Relaxed structures: YPd5Al

In YPd5Al, one Pd atom in 20 (12-fold site) was replaced by Ni or Ag. All runs used one cell of 28 atoms, in which the atoms and the lattice relaxed.

YPd5Al (P4/mmm), relaxed in r2SCAN:
{"group": "P4/mmm", "cell": {"a": 4.082, "c": 7.044}, "sites": [["Al", "1d", 0.5, 0.5, 0.5], ["Pd", "1c", 0.5, 0.5, 0], ["Pd", "4i", 0, 0.5, 0.294], ["Y", "1a", 0, 0, 0]]}

YPd5Al (P4/mmm), relaxed in PBEsol:
{"group": "P4/mmm", "cell": {"a": 4.051, "c": 6.996}, "sites": [["Al", "1d", 0.5, 0.5, 0.5], ["Pd", "1c", 0.5, 0.5, 0], ["Pd", "4i", 0, 0.5, 0.2929], ["Y", "1a", 0, 0, 0]]}

YPd5Al (P4/mmm), relaxed in r2SCAN+rVV10:
{"group": "P4/mmm", "cell": {"a": 4.065, "c": 7.016}, "sites": [["Al", "1d", 0.5, 0.5, 0.5], ["Pd", "1c", 0.5, 0.5, 0], ["Pd", "4i", 0, 0.5, 0.2938], ["Y", "1a", 0, 0, 0]]}

YPd5Al (P4/mmm), relaxed in HSE06:
{"group": "P4/mmm", "cell": {"a": 4.084, "c": 7.041}, "sites": [["Al", "1d", 0.5, 0.5, 0.5], ["Pd", "1c", 0.5, 0.5, 0], ["Pd", "4i", 0, 0.5, 0.2942], ["Y", "1a", 0, 0, 0]]}

YPd5Al (P4/mmm), relaxed in HSE12s:
{"group": "P4/mmm", "cell": {"a": 4.081, "c": 7.032}, "sites": [["Al", "1d", 0.5, 0.5, 0.5], ["Pd", "1c", 0.5, 0.5, 0], ["Pd", "4i", 0, 0.5, 0.2944], ["Y", "1a", 0, 0, 0]]}

Ni substituting for Pd (12-fold site) in YPd5Al (P4/mmm), 1 in 20, relaxed in r2SCAN:
{"group": "I4/mmm", "cell": {"a": 8.151, "c": 14.024}, "sites": [["Al", "4d", 0, 0.5, 0.25], ["Al", "4e", 0, 0, 0.2493], ["Ni", "2b", 0, 0, 0.5], ["Pd", "2a", 0, 0, 0], ["Pd", "4c", 0, 0.5, 0], ["Pd", "16n", 0, 0.2473, 0.3547], ["Pd", "16n", 0, 0.2507, 0.1473], ["Y", "8h", 0.2483, 0.2483, 0.5]]}

Ni substituting for Pd (12-fold site) in YPd5Al (P4/mmm), 1 in 20, relaxed in PBEsol:
{"group": "I4/mmm", "cell": {"a": 8.09, "c": 13.932}, "sites": [["Al", "4d", 0, 0.5, 0.25], ["Al", "4e", 0, 0, 0.2493], ["Ni", "2b", 0, 0, 0.5], ["Pd", "2a", 0, 0, 0], ["Pd", "4c", 0, 0.5, 0], ["Pd", "16n", 0, 0.2474, 0.3551], ["Pd", "16n", 0, 0.2507, 0.1467], ["Y", "8h", 0.2485, 0.2485, 0.5]]}

Ni substituting for Pd (12-fold site) in YPd5Al (P4/mmm), 1 in 20, relaxed in r2SCAN+rVV10:
{"group": "I4/mmm", "cell": {"a": 8.117, "c": 13.968}, "sites": [["Al", "4d", 0, 0.5, 0.25], ["Al", "4e", 0, 0, 0.2493], ["Ni", "2b", 0, 0, 0.5], ["Pd", "2a", 0, 0, 0], ["Pd", "4c", 0, 0.5, 0], ["Pd", "16n", 0, 0.2473, 0.3548], ["Pd", "16n", 0, 0.2507, 0.1472], ["Y", "8h", 0.2483, 0.2483, 0.5]]}

Ni substituting for Pd (12-fold site) in YPd5Al (P4/mmm), 1 in 20, relaxed in HSE06:
{"group": "I4/mmm", "cell": {"a": 8.149, "c": 14.037}, "sites": [["Al", "4d", 0, 0.5, 0.25], ["Al", "4e", 0, 0, 0.2508], ["Ni", "2a", 0, 0, 0], ["Pd", "2b", 0, 0, 0.5], ["Pd", "4c", 0, 0.5, 0], ["Pd", "16n", 0, 0.2475, 0.1457], ["Pd", "16n", 0, 0.2508, 0.3527], ["Y", "8h", 0.2477, 0.2477, 0]]}

Ni substituting for Pd (12-fold site) in YPd5Al (P4/mmm), 1 in 20, relaxed in HSE12s:
{"group": "I4/mmm", "cell": {"a": 8.141, "c": 14.019}, "sites": [["Al", "4d", 0, 0.5, 0.25], ["Al", "4e", 0, 0, 0.2491], ["Ni", "2b", 0, 0, 0.5], ["Pd", "2a", 0, 0, 0], ["Pd", "4c", 0, 0.5, 0], ["Pd", "16n", 0, 0.2475, 0.3541], ["Pd", "16n", 0, 0.2508, 0.1473], ["Y", "8h", 0.2475, 0.2475, 0.5]]}

Ag substituting for Pd (12-fold site) in YPd5Al (P4/mmm), 1 in 20, relaxed in r2SCAN:
{"group": "I4/mmm", "cell": {"a": 8.207, "c": 14.005}, "sites": [["Ag", "2b", 0, 0, 0.5], ["Al", "4d", 0, 0.5, 0.25], ["Al", "4e", 0, 0, 0.251], ["Pd", "2a", 0, 0, 0], ["Pd", "4c", 0, 0.5, 0], ["Pd", "16n", 0, 0.2498, 0.1484], ["Pd", "16n", 0, 0.2502, 0.3546], ["Y", "8h", 0.2443, 0.2443, 0]]}

Ag substituting for Pd (12-fold site) in YPd5Al (P4/mmm), 1 in 20, relaxed in PBEsol:
{"group": "I4/mmm", "cell": {"a": 8.144, "c": 13.913}, "sites": [["Ag", "2b", 0, 0, 0.5], ["Al", "4d", 0, 0.5, 0.25], ["Al", "4e", 0, 0, 0.251], ["Pd", "2a", 0, 0, 0], ["Pd", "4c", 0, 0.5, 0], ["Pd", "16n", 0, 0.2498, 0.1477], ["Pd", "16n", 0, 0.2503, 0.355], ["Y", "8h", 0.2446, 0.2446, 0]]}

Ag substituting for Pd (12-fold site) in YPd5Al (P4/mmm), 1 in 20, relaxed in r2SCAN+rVV10:
{"group": "I4/mmm", "cell": {"a": 8.171, "c": 13.951}, "sites": [["Ag", "2b", 0, 0, 0.5], ["Al", "4d", 0, 0.5, 0.25], ["Al", "4e", 0, 0, 0.251], ["Pd", "2a", 0, 0, 0], ["Pd", "4c", 0, 0.5, 0], ["Pd", "16n", 0, 0.2498, 0.1482], ["Pd", "16n", 0, 0.2502, 0.3547], ["Y", "8h", 0.2444, 0.2444, 0]]}

Ag substituting for Pd (12-fold site) in YPd5Al (P4/mmm), 1 in 20, relaxed in HSE06:
{"group": "I4/mmm", "cell": {"a": 8.212, "c": 14.001}, "sites": [["Ag", "2a", 0, 0, 0], ["Al", "4d", 0, 0.5, 0.25], ["Al", "4e", 0, 0, 0.249], ["Pd", "2b", 0, 0, 0.5], ["Pd", "4c", 0, 0.5, 0], ["Pd", "16n", 0, 0.2498, 0.3515], ["Pd", "16n", 0, 0.2501, 0.1454], ["Y", "8h", 0.2438, 0.2438, 0.5]]}

Ag substituting for Pd (12-fold site) in YPd5Al (P4/mmm), 1 in 20, relaxed in HSE12s:
{"group": "I4/mmm", "cell": {"a": 8.21, "c": 13.976}, "sites": [["Ag", "2b", 0, 0, 0.5], ["Al", "4d", 0, 0.5, 0.25], ["Al", "4e", 0, 0, 0.251], ["Pd", "2a", 0, 0, 0], ["Pd", "4c", 0, 0.5, 0], ["Pd", "16n", 0, 0.2499, 0.1487], ["Pd", "16n", 0, 0.2501, 0.3546], ["Y", "8h", 0.2435, 0.2435, 0]]}
